Trigonal Sn2Ge9Si5 from first principles

The starting structure is that of Ge (Fd-3m), with 5/16 of the Ge replaced by Si and 1/8 of the Ge replaced by Sn in one ordered arrangement.

We optimised the atoms and lattice with plane-wave r2SCAN in VASP, keeping the symmetry. For comparison we relaxed it with the machine-learned potential PET-OMat-S.

Computing times, on virtual CPUs of a shared Intel Xeon server
Method | k-points | One run
r2SCAN (VASP) | 8×8×8 | 7.7 min on 16 CPUs
PET-OMat-S | n/a | under 1 s on 1 CPU
One run is the wall time to compute the 16-atom cell from scratch, at fixed geometry with those k-points, plus any analysis of its bands, orbitals and charges, which differs between methods.

The density of states is a broadened average over interpolated bands, and can be 20% or more from the value at the Fermi level itself.

The crystal is trigonal (R3m). Its primitive cell in POSCAR format:
Sn2Ge9Si5
1.0
2.0166 3.4928 0
-2.0166 3.4928 0
0 -2.3285 26.4486
Si Ge Sn
5 9 2
Direct
0.3432 0.3432 0.0297
0.1269 0.1269 0.3808
0.8747 0.8747 0.6241
0.217 0.217 0.6509
0.5904 0.5904 0.7711
0.0004 0.0004 0.0011
0.3733 0.3733 0.1198
0.753 0.753 0.259
0.0966 0.0966 0.2899
0.4698 0.4698 0.4093
0.5008 0.5008 0.5024
0.8443 0.8443 0.533
0.2474 0.2474 0.7422
0.9695 0.9695 0.9085
0.7197 0.7197 0.1592
0.6231 0.6231 0.8692

Property | Method and value
Formation energy (eV/atom) | r2SCAN gives 0.069, PET-OMat-S gives 0.070
Volume per atom (Å³) | r2SCAN gives 23.29, PET-OMat-S gives 24.08
Bulk modulus (GPa) | PET-OMat-S gives 60
Density of states within 0.4 eV of E_F (states/eV per atom) | r2SCAN gives 0.07

It has no band gap in r2SCAN.

At 0 K, PET-OMat-S finds no imaginary vibration in a supercell of 64 atoms. In r2SCAN it is unstable against its elements.